Relaxed structures: Au6Sn2Bi3Sb

A uniaxial stress strained Au6Sn2Bi3Sb along [001]. Positive strain is tensile. Indices refer to the conventional cell of the ordered crystal (Amm2). On the tetragonal axes of the simpler crystal in which Bi and Sb aren't told apart, [001] is of the type <001>. The atoms and the rest of the lattice relaxed, so that the only stress is the imposed one.

Au6Sn2Bi3Sb (Amm2), -1.6% uniaxial strain along [001], relaxed in r2SCAN:
{"group": "Amm2", "cell": {"a": 5.807, "b": 5.802, "c": 17.214}, "sites": [["Au", "2a", 0, 0, 0.0048], ["Au", "2a", 0, 0, 0.3308], ["Au", "2a", 0, 0, 0.6617], ["Au", "2b", 0.5, 0, 0.1626], ["Au", "2b", 0.5, 0, 0.5017], ["Au", "2b", 0.5, 0, 0.8368], ["Bi", "2a", 0, 0, 0.8387], ["Bi", "2b", 0.5, 0, 0.3359], ["Bi", "2b", 0.5, 0, 0.6674], ["Sb", "2a", 0, 0, 0.1653], ["Sn", "2a", 0, 0, 0.4952], ["Sn", "2b", 0.5, 0, 0.9992]]}

Au6Sn2Bi3Sb (Amm2), -1.6% uniaxial strain along [001], relaxed in PBEsol:
{"group": "Amm2", "cell": {"a": 5.762, "b": 5.757, "c": 17.017}, "sites": [["Au", "2a", 0, 0, 0.0044], ["Au", "2a", 0, 0, 0.3312], ["Au", "2a", 0, 0, 0.6615], ["Au", "2b", 0.5, 0, 0.1627], ["Au", "2b", 0.5, 0, 0.5015], ["Au", "2b", 0.5, 0, 0.8377], ["Bi", "2a", 0, 0, 0.8363], ["Bi", "2b", 0.5, 0, 0.3344], ["Bi", "2b", 0.5, 0, 0.6683], ["Sb", "2a", 0, 0, 0.1661], ["Sn", "2a", 0, 0, 0.4959], ["Sn", "2b", 0.5, 0, 0.9999]]}

Au6Sn2Bi3Sb (Amm2), -1.6% uniaxial strain along [001], relaxed in HSE06:
{"group": "Amm2", "cell": {"a": 5.791, "b": 5.789, "c": 17.365}, "sites": [["Au", "2a", 0, 0, 0.0069], ["Au", "2a", 0, 0, 0.327], ["Au", "2a", 0, 0, 0.6608], ["Au", "2b", 0.5, 0, 0.1628], ["Au", "2b", 0.5, 0, 0.5042], ["Au", "2b", 0.5, 0, 0.8342], ["Bi", "2a", 0, 0, 0.8434], ["Bi", "2b", 0.5, 0, 0.341], ["Bi", "2b", 0.5, 0, 0.6673], ["Sb", "2a", 0, 0, 0.1647], ["Sn", "2a", 0, 0, 0.491], ["Sn", "2b", 0.5, 0, 0.9968]]}

Au6Sn2Bi3Sb (Amm2), -0.8% uniaxial strain along [001], relaxed in r2SCAN:
{"group": "Amm2", "cell": {"a": 5.8, "b": 5.794, "c": 17.354}, "sites": [["Au", "2a", 0, 0, 0.0051], ["Au", "2a", 0, 0, 0.3301], ["Au", "2a", 0, 0, 0.6616], ["Au", "2b", 0.5, 0, 0.1626], ["Au", "2b", 0.5, 0, 0.5019], ["Au", "2b", 0.5, 0, 0.8363], ["Bi", "2a", 0, 0, 0.84], ["Bi", "2b", 0.5, 0, 0.3369], ["Bi", "2b", 0.5, 0, 0.6671], ["Sb", "2a", 0, 0, 0.1649], ["Sn", "2a", 0, 0, 0.4946], ["Sn", "2b", 0.5, 0, 0.9987]]}

Au6Sn2Bi3Sb (Amm2), -0.8% uniaxial strain along [001], relaxed in PBEsol:
{"group": "Amm2", "cell": {"a": 5.756, "b": 5.749, "c": 17.155}, "sites": [["Au", "2a", 0, 0, 0.0046], ["Au", "2a", 0, 0, 0.3307], ["Au", "2a", 0, 0, 0.6617], ["Au", "2b", 0.5, 0, 0.1628], ["Au", "2b", 0.5, 0, 0.5016], ["Au", "2b", 0.5, 0, 0.8373], ["Bi", "2a", 0, 0, 0.8371], ["Bi", "2b", 0.5, 0, 0.3349], ["Bi", "2b", 0.5, 0, 0.6681], ["Sb", "2a", 0, 0, 0.1658], ["Sn", "2a", 0, 0, 0.4956], ["Sn", "2b", 0.5, 0, 0.9997]]}

Au6Sn2Bi3Sb (Amm2), -0.8% uniaxial strain along [001], relaxed in HSE06:
{"group": "Amm2", "cell": {"a": 5.782, "b": 5.779, "c": 17.506}, "sites": [["Au", "2a", 0, 0, 0.3395], ["Au", "2a", 0, 0, 0.674], ["Au", "2a", 0, 0, 0.9927], ["Au", "2b", 0.5, 0, 0.1667], ["Au", "2b", 0.5, 0, 0.4954], ["Au", "2b", 0.5, 0, 0.8371], ["Bi", "2a", 0, 0, 0.1548], ["Bi", "2b", 0.5, 0, 0.3332], ["Bi", "2b", 0.5, 0, 0.6572], ["Sb", "2a", 0, 0, 0.8358], ["Sn", "2a", 0, 0, 0.5098], ["Sn", "2b", 0.5, 0, 0.0039]]}

Au6Sn2Bi3Sb (Amm2), +0.8% uniaxial strain along [001], relaxed in r2SCAN:
{"group": "Amm2", "cell": {"a": 5.783, "b": 5.778, "c": 17.634}, "sites": [["Au", "2a", 0, 0, 0.3392], ["Au", "2a", 0, 0, 0.6717], ["Au", "2a", 0, 0, 0.994], ["Au", "2b", 0.5, 0, 0.165], ["Au", "2b", 0.5, 0, 0.4971], ["Au", "2b", 0.5, 0, 0.8376], ["Bi", "2a", 0, 0, 0.1565], ["Bi", "2b", 0.5, 0, 0.3339], ["Bi", "2b", 0.5, 0, 0.6595], ["Sb", "2a", 0, 0, 0.8362], ["Sn", "2a", 0, 0, 0.5071], ["Sn", "2b", 0.5, 0, 0.0023]]}

Au6Sn2Bi3Sb (Amm2), +0.8% uniaxial strain along [001], relaxed in PBEsol:
{"group": "Amm2", "cell": {"a": 5.742, "b": 5.734, "c": 17.432}, "sites": [["Au", "2a", 0, 0, 0.0052], ["Au", "2a", 0, 0, 0.329], ["Au", "2a", 0, 0, 0.6617], ["Au", "2b", 0.5, 0, 0.163], ["Au", "2b", 0.5, 0, 0.5023], ["Au", "2b", 0.5, 0, 0.8363], ["Bi", "2a", 0, 0, 0.8395], ["Bi", "2b", 0.5, 0, 0.3371], ["Bi", "2b", 0.5, 0, 0.6675], ["Sb", "2a", 0, 0, 0.1649], ["Sn", "2a", 0, 0, 0.4945], ["Sn", "2b", 0.5, 0, 0.999]]}

Au6Sn2Bi3Sb (Amm2), +0.8% uniaxial strain along [001], relaxed in HSE06:
{"group": "Amm2", "cell": {"a": 5.761, "b": 5.758, "c": 17.788}, "sites": [["Au", "2a", 0, 0, 0.0082], ["Au", "2a", 0, 0, 0.3243], ["Au", "2a", 0, 0, 0.6601], ["Au", "2b", 0.5, 0, 0.1629], ["Au", "2b", 0.5, 0, 0.5054], ["Au", "2b", 0.5, 0, 0.8318], ["Bi", "2a", 0, 0, 0.8485], ["Bi", "2b", 0.5, 0, 0.3461], ["Bi", "2b", 0.5, 0, 0.6652], ["Sb", "2a", 0, 0, 0.1631], ["Sn", "2a", 0, 0, 0.489], ["Sn", "2b", 0.5, 0, 0.9953]]}

Au6Sn2Bi3Sb (Amm2), +1.6% uniaxial strain along [001], relaxed in r2SCAN:
{"group": "Amm2", "cell": {"a": 5.773, "b": 5.77, "c": 17.774}, "sites": [["Au", "2a", 0, 0, 0.0064], ["Au", "2a", 0, 0, 0.3275], ["Au", "2a", 0, 0, 0.66], ["Au", "2b", 0.5, 0, 0.1622], ["Au", "2b", 0.5, 0, 0.5034], ["Au", "2b", 0.5, 0, 0.8344], ["Bi", "2a", 0, 0, 0.8454], ["Bi", "2b", 0.5, 0, 0.3424], ["Bi", "2b", 0.5, 0, 0.6654], ["Sb", "2a", 0, 0, 0.163], ["Sn", "2a", 0, 0, 0.4924], ["Sn", "2b", 0.5, 0, 0.9975]]}

Au6Sn2Bi3Sb (Amm2), +1.6% uniaxial strain along [001], relaxed in PBEsol:
{"group": "Amm2", "cell": {"a": 5.734, "b": 5.726, "c": 17.57}, "sites": [["Au", "2a", 0, 0, 0.0058], ["Au", "2a", 0, 0, 0.3278], ["Au", "2a", 0, 0, 0.6616], ["Au", "2b", 0.5, 0, 0.1631], ["Au", "2b", 0.5, 0, 0.5029], ["Au", "2b", 0.5, 0, 0.8353], ["Bi", "2a", 0, 0, 0.8415], ["Bi", "2b", 0.5, 0, 0.3389], ["Bi", "2b", 0.5, 0, 0.667], ["Sb", "2a", 0, 0, 0.1644], ["Sn", "2a", 0, 0, 0.4935], ["Sn", "2b", 0.5, 0, 0.9983]]}

Au6Sn2Bi3Sb (Amm2), +1.6% uniaxial strain along [001], relaxed in HSE06:
{"group": "Amm2", "cell": {"a": 5.753, "b": 5.75, "c": 17.929}, "sites": [["Au", "2a", 0, 0, 0.0084], ["Au", "2a", 0, 0, 0.3238], ["Au", "2a", 0, 0, 0.6594], ["Au", "2b", 0.5, 0, 0.163], ["Au", "2b", 0.5, 0, 0.5055], ["Au", "2b", 0.5, 0, 0.8315], ["Bi", "2a", 0, 0, 0.8498], ["Bi", "2b", 0.5, 0, 0.3474], ["Bi", "2b", 0.5, 0, 0.6644], ["Sb", "2a", 0, 0, 0.1625], ["Sn", "2a", 0, 0, 0.4888], ["Sn", "2b", 0.5, 0, 0.9956]]}

Au6Sn2Bi3Sb (Amm2), +1.6% uniaxial strain along [001], other dimensions held, relaxed in r2SCAN:
{"group": "Amm2", "cell": {"a": 5.791, "b": 5.786, "c": 17.774}, "sites": [["Au", "2a", 0, 0, 0.0062], ["Au", "2a", 0, 0, 0.3279], ["Au", "2a", 0, 0, 0.6601], ["Au", "2b", 0.5, 0, 0.1622], ["Au", "2b", 0.5, 0, 0.5032], ["Au", "2b", 0.5, 0, 0.8347], ["Bi", "2a", 0, 0, 0.8451], ["Bi", "2b", 0.5, 0, 0.342], ["Bi", "2b", 0.5, 0, 0.6653], ["Sb", "2a", 0, 0, 0.163], ["Sn", "2a", 0, 0, 0.4926], ["Sn", "2b", 0.5, 0, 0.9976]]}

Au6Sn2Bi3Sb (Amm2), +1.6% uniaxial strain along [001], other dimensions held, relaxed in PBEsol:
{"group": "Amm2", "cell": {"a": 5.75, "b": 5.742, "c": 17.57}, "sites": [["Au", "2a", 0, 0, 0.3383], ["Au", "2a", 0, 0, 0.6719], ["Au", "2a", 0, 0, 0.9943], ["Au", "2b", 0.5, 0, 0.1646], ["Au", "2b", 0.5, 0, 0.4974], ["Au", "2b", 0.5, 0, 0.8369], ["Bi", "2a", 0, 0, 0.1588], ["Bi", "2b", 0.5, 0, 0.3331], ["Bi", "2b", 0.5, 0, 0.6615], ["Sb", "2a", 0, 0, 0.8356], ["Sn", "2a", 0, 0, 0.5062], ["Sn", "2b", 0.5, 0, 0.0015]]}

Au6Sn2Bi3Sb (Amm2), +1.6% uniaxial strain along [001], other dimensions held, relaxed in HSE06:
{"group": "Amm2", "cell": {"a": 5.771, "b": 5.769, "c": 17.929}, "sites": [["Au", "2a", 0, 0, 0.0082], ["Au", "2a", 0, 0, 0.3241], ["Au", "2a", 0, 0, 0.6594], ["Au", "2b", 0.5, 0, 0.1628], ["Au", "2b", 0.5, 0, 0.5053], ["Au", "2b", 0.5, 0, 0.8318], ["Bi", "2a", 0, 0, 0.8496], ["Bi", "2b", 0.5, 0, 0.3472], ["Bi", "2b", 0.5, 0, 0.6642], ["Sb", "2a", 0, 0, 0.1623], ["Sn", "2a", 0, 0, 0.4891], ["Sn", "2b", 0.5, 0, 0.9959]]}
